Crystal record: BaBi2N2 (I4/mmm)

This crystal was built from BaY2O2 (I4/mmm) by replacing O by N, then replacing Y by Bi.

r2SCAN: meta-GGA DFT (VASP), gave the structure
PBEsol: plane-wave DFT (VASP), relaxed for itself
PET-MAD-S 1.6: machine-learned potential, relaxed for itself

Computing times, on virtual CPUs of a shared Intel Xeon server
Method | k-points | One run
r2SCAN (VASP) | 9×9×9 | not given
r2SCAN (GPAW) | 9×9×9 | 4.5 min on 8 CPUs
PBEsol (VASP) | 9×9×9 | not given
TPSS (VASP) | 9×9×9 | not given
HSE06 (VASP) | 5×5×5 | not given
PET-MAD-S 1.6 | n/a | under 1 s on 1 CPU
One run is the wall time to compute the 5-atom cell from scratch, at fixed geometry with those k-points, plus any analysis of its bands, orbitals and charges, which differs between methods.

A machine-learned potential finds that this structure, once disturbed, distorts and gains at least 217 meV per atom.

The crystal is tetragonal (I4/mmm). Its primitive cell in extended XYZ format, in Å:
5
Lattice="0 -4.6634 0 -4.6634 0 0 2.3317 -2.3317 -5.1733" pbc="T T T"
N -2.332 -4.663 -2.587
N 0 -2.332 -2.587
Bi -2.332 -2.332 -1.815
Bi 0 -4.663 -3.358
Ba 0 0 0

Property | r2SCAN | PBEsol | PET-MAD-S 1.6
Formation energy (eV/atom) | 0.335 | 0.259 | 0.319
Volume per atom (Å³) | 22.50 | 21.69 | 23.06

It has no band gap in r2SCAN.

At 0 K, PET-MAD-S 1.6 finds it unstable against strain. In r2SCAN it is unstable against its elements.